Relaxed structures: Co2PtNi

Films of Co2PtNi with (100) faces were cut to different thicknesses. Each has the bulk's composition, and bare surfaces. Indices refer to the conventional cell of the ordered crystal (I4/mmm). On the tetragonal axes of the simpler crystal in which Ni and Pt aren't told apart, (100) is of the type {110}. The in-plane lattice was held at the bulk's, and all atoms relaxed.

Co2PtNi (I4/mmm), spin-polarized, relaxed in r2SCAN:
{"group": "I4/mmm", "cell": {"a": 3.592, "c": 7.464}, "sites": [["Co", "4d", 0, 0.5, 0.25], ["Ni", "2a", 0, 0, 0], ["Pt", "2b", 0, 0, 0.5]]}

The (100) surface of Co2PtNi (I4/mmm), 3.6 Å film, spin-polarized, relaxed in r2SCAN:
8
Lattice="3.592 0 0 0 7.4634 0 0 0 14.7891" pbc="T T F"
Pt 1.796 0 6.469
Co 0 1.89 6.576
Ni 1.796 3.732 6.613
Co 0 5.573 6.576
Ni 0 0 8.177
Co 1.796 1.842 8.213
Co 1.796 5.622 8.213
Pt 0 3.732 8.32

The (100) surface of Co2PtNi (I4/mmm), 3.6 Å film, spin-polarized, relaxed in PBEsol:
8
Lattice="3.5781 0 0 0 7.3201 0 0 0 14.7891" pbc="T T F"
Pt 1.789 0 6.423
Co 0 1.869 6.64
Co 0 5.451 6.64
Ni 1.789 3.66 6.663
Ni 0 0 8.126
Co 1.789 1.791 8.149
Co 1.789 5.529 8.149
Pt 0 3.66 8.366

The (100) surface of Co2PtNi (I4/mmm), 5.4 Å film, spin-polarized, relaxed in r2SCAN:
12
Lattice="3.592 0 0 0 7.4634 0 0 0 16.5782" pbc="T T F"
Pt 1.796 0 6.476
Ni 1.796 3.732 6.533
Co 0 1.873 6.559
Co 0 5.59 6.559
Ni 0 0 8.289
Co 1.796 1.848 8.289
Pt 0 3.732 8.289
Co 1.796 5.616 8.289
Co 0 1.873 10.019
Ni 1.796 3.732 10.045
Co 0 5.59 10.019
Pt 1.796 0 10.102

The (100) surface of Co2PtNi (I4/mmm), 5.4 Å film, spin-polarized, relaxed in PBEsol:
12
Lattice="3.5781 0 0 0 7.3201 0 0 0 16.5782" pbc="T T F"
Pt 1.789 0 6.5
Co 0 1.832 6.57
Ni 1.789 3.66 6.563
Co 0 5.488 6.57
Ni 0 0 8.289
Co 1.789 1.823 8.289
Pt 0 3.66 8.289
Co 1.789 5.497 8.289
Co 0 1.832 10.008
Ni 1.789 3.66 10.015
Co 0 5.488 10.008
Pt 1.789 0 10.079

The (100) surface of Co2PtNi (I4/mmm), 7.2 Å film, spin-polarized, relaxed in r2SCAN:
16
Lattice="3.592 0 0 0 7.4634 0 0 0 18.3673" pbc="T T F"
Pt 1.796 0 6.446
Co 0 1.878 6.546
Ni 1.796 3.732 6.548
Co 0 5.586 6.546
Ni 0 0 8.228
Co 1.796 1.855 8.253
Pt 0 3.732 8.287
Co 1.796 5.609 8.253
Pt 1.796 0 10.08
Co 0 1.877 10.114
Ni 1.796 3.732 10.139
Co 0 5.586 10.114
Ni 0 0 11.82
Co 1.796 1.854 11.821
Co 1.796 5.609 11.821
Pt 0 3.732 11.921

The (100) surface of Co2PtNi (I4/mmm), 7.2 Å film, spin-polarized, relaxed in PBEsol:
16
Lattice="3.5781 0 0 0 7.3201 0 0 0 18.3673" pbc="T T F"
Pt 1.789 0 6.471
Co 0 1.846 6.594
Ni 1.789 3.66 6.592
Co 0 5.474 6.594
Ni 0 0 8.242
Co 1.789 1.82 8.208
Co 1.789 5.5 8.208
Pt 0 3.66 8.319
Pt 1.789 0 10.048
Ni 1.789 3.66 10.126
Co 0 1.84 10.159
Co 0 5.48 10.159
Ni 0 0 11.775
Co 1.789 1.814 11.773
Co 1.789 5.506 11.773
Pt 0 3.66 11.896
